Mo2VS4Se2 (Cm)

The starting structure is that of MoS2 (R3m), with 1/3 of the S replaced by Se and 1/3 of the Mo replaced by V in one ordered arrangement.

How was it computed?
We optimised the atoms and lattice with plane-wave PBE+D3(BJ) in VASP, keeping the symmetry.

Computing times, on virtual CPUs of a shared server
Method | k-points | One run
PBE+D3(BJ) (VASP) | 10×10×10 | 2.5 min on 12 CPUs
r2SCAN (VASP) | 10×10×10 | 11 min on 6 CPUs
One run is the wall time to compute the 9-atom cell from scratch, at fixed geometry with those k-points, plus any analysis of its bands, orbitals and charges, which differs between methods.

The density of states is a broadened average over interpolated bands, and can be 20% or more from the value at the Fermi level itself. The formation energy's elemental references include the S8 molecule.

Where are the atoms?
The crystal is monoclinic, Cm (No. 8), with a = 12.024 Å, b = 3.199 Å, c = 9.495 Å, β = 120.0°. Its sites are S 2a (0.2243, 0, 0.200), 2a (0.8926, 0, 0.522), 2a (0.6661, 0, 0.578), 2a (0.5610, 0, 0.860); V 2a (0.6714, 0, 0.335); Se 2a (0.9933, 0, 0.258), 2a (0.3175, 0, 0.918); Mo 2a (0.0013, 0, 0.998), 2a (0.3366, 0, 0.665).

What does the calculation predict?
Property | PBE+D3(BJ)
Formation energy (eV/atom) | −0.886
Volume per atom (Å³) | 17.57
Density of states at E_F (states/eV per atom) | 0.40

It has no band gap in PBE+D3(BJ), and the states at the Fermi level are mainly V d and Mo d.